Relaxed structures: GeSi11

Biaxial strain was applied to GeSi11 in the (001) plane. Positive strain is tensile. Indices refer to the conventional cell of the ordered crystal (Cm). On the cubic axes of the simpler crystal in which Si and Ge aren't told apart, (001) is of the type {311}. The atoms and the rest of the lattice relaxed, so that the only stress is the imposed one.

GeSi11 (Cm), +1.2% biaxial strain in the (001) plane, relaxed in PBE (GPAW):
{"group": "Cm", "cell": {"a": 13.044, "b": 3.936, "c": 10.931, "beta": 115.44}, "sites": [["Ge", "2a", 0.4994, 0.5, 0.2497], ["Si", "2a", 0.0008, 0.5, 0.6257], ["Si", "2a", 0.1662, 0.5, 0.0816], ["Si", "2a", 0.167, 0.5, 0.5848], ["Si", "2a", 0.1676, 0, 0.958], ["Si", "2a", 0.1693, 0, 0.4627], ["Si", "2a", 0.3303, 0.5, 0.2927], ["Si", "2a", 0.3327, 0, 0.9148], ["Si", "2a", 0.3328, 0, 0.4179], ["Si", "2a", 0.3341, 0.5, 0.7918], ["Si", "2a", 0.4999, 0, 0.1206], ["Si", "2a", 0.4999, 0.5, 0.7498]]}

GeSi11 (Cm), +2.4% biaxial strain in the (001) plane, relaxed in PBE (GPAW):
{"group": "Cm", "cell": {"a": 13.199, "b": 3.983, "c": 10.874, "beta": 115.63}, "sites": [["Ge", "2a", 0.0009, 0, 0.7506], ["Si", "2a", 0.0003, 0, 0.2504], ["Si", "2a", 0.1656, 0, 0.208], ["Si", "2a", 0.1675, 0.5, 0.5823], ["Si", "2a", 0.1676, 0.5, 0.0854], ["Si", "2a", 0.1694, 0, 0.7071], ["Si", "2a", 0.3304, 0.5, 0.537], ["Si", "2a", 0.3321, 0.5, 0.0419], ["Si", "2a", 0.3333, 0, 0.4154], ["Si", "2a", 0.3341, 0, 0.9186], ["Si", "2a", 0.4989, 0, 0.3741], ["Si", "2a", 0.4998, 0, 0.8792]]}

GeSi11 (Cm), +3.6% biaxial strain in the (001) plane, relaxed in PBE (GPAW):
{"group": "Cm", "cell": {"a": 13.354, "b": 4.029, "c": 10.819, "beta": 115.82}, "sites": [["Ge", "2a", 0.0012, 0, 0.7508], ["Si", "2a", 0.0005, 0, 0.2506], ["Si", "2a", 0.1654, 0, 0.2078], ["Si", "2a", 0.1677, 0.5, 0.5824], ["Si", "2a", 0.1677, 0.5, 0.0856], ["Si", "2a", 0.1692, 0, 0.7069], ["Si", "2a", 0.3302, 0.5, 0.5368], ["Si", "2a", 0.3319, 0.5, 0.0417], ["Si", "2a", 0.3335, 0, 0.4156], ["Si", "2a", 0.3344, 0, 0.9188], ["Si", "2a", 0.4987, 0, 0.374], ["Si", "2a", 0.4996, 0, 0.8791]]}

GeSi11 (Cm), +3.6% biaxial strain in the (001) plane, other dimensions held, relaxed in PBE (GPAW):
{"group": "Cm", "cell": {"a": 13.353, "b": 4.029, "c": 11.064, "beta": 116.02}, "sites": [["Ge", "2a", 0.0009, 0, 0.7508], ["Si", "2a", 0.0003, 0, 0.2505], ["Si", "2a", 0.1656, 0, 0.2079], ["Si", "2a", 0.1676, 0.5, 0.5823], ["Si", "2a", 0.1676, 0.5, 0.0855], ["Si", "2a", 0.1694, 0, 0.707], ["Si", "2a", 0.3304, 0.5, 0.5369], ["Si", "2a", 0.3321, 0.5, 0.0418], ["Si", "2a", 0.3333, 0, 0.4155], ["Si", "2a", 0.3342, 0, 0.9187], ["Si", "2a", 0.4989, 0, 0.374], ["Si", "2a", 0.4998, 0, 0.8791]]}
